Tetragonal Ba2Sr2Ag from first principles

Ba2Sr2Ag was modelled from Ba2Sr2Cu (P4/mmm) by replacing Cu by Ag.

How was it computed?
The geometry is from r2SCAN (our DFT code, 500 eV cutoff) under symmetry constraints. Values from PBEsol (our DFT code) follow a separate relaxation.

Computing times, on virtual CPUs of a shared AMD EPYC server
Method | k-points | One run
r2SCAN (our DFT code) | 6×6×6 | 65 s on 1 CPU
PBEsol (our DFT code) | 6×6×6 | 41 s on 1 CPU
rSCAN (GPAW) | 6×6×6 | not given
rMS-RPBEl (VASP) | 6×6×6 | not given
HSE06 (our DFT code) | 5×5×5 | 39 s on 4 CPUs
One run is the wall time to compute the 5-atom cell from scratch, at fixed geometry with those k-points, plus any analysis of its bands, orbitals and charges, which differs between methods.

The plasma energy is the unscreened one, from the bands' slopes on the Fermi surface, which was sampled on a fine grid of its own, and not on the k-mesh. It is not the plasmon's energy, which is shifted by transitions between bands. Among metals that have been measured, Drude fits to optical data mostly come within 10% of such values for simple and noble metals. They are up to about 40% lower for transition metals and their compounds, and lower still for strongly correlated ones. The mean over directions is a root mean square. The resistivity is only the part that phonons cause in a perfect, ordered crystal, by the Boltzmann equation with harmonic phonons and no thermal expansion. In tests, half of 74 compounds measured 1.1 to 2 times r2SCAN's value, or 1.2 to 2.1 times PBEsol's, in part from their defects. A quarter measured more, carbides often several times as much, and a few about a third less than was computed. The mean over directions is the inverse of the mean conductivity, and is near a polycrystal's value.

Where are the atoms?
The crystal is tetragonal (P4/mmm). Its primitive cell in fractional coordinates:
a, b, c = 6.387, 6.387, 6.562 Å; α, β, γ = 90°, 90°, 90°
Ag 0 0 0.5
Sr 0 0.5 0.5
Sr 0.5 0 0.5
Ba 0 0 0
Ba 0.5 0.5 0

What does the calculation predict?
Formation energy (eV/atom): r2SCAN gives −0.088, PBEsol gives −0.066
Volume per atom (Å³): r2SCAN gives 53.53, PBEsol gives 50.09
Resistivity from phonons at 300 K (mean over directions), in μΩ cm: r2SCAN gives 47.3, PBEsol gives 54.2
Drude plasma energy (mean over directions), in eV: r2SCAN gives 2.45, PBEsol gives 2.37

It has no band gap in r2SCAN. It has none in HSE06 either.

What is known of its stability?
At 0 K, r2SCAN finds no imaginary vibration in a supercell of 40 atoms.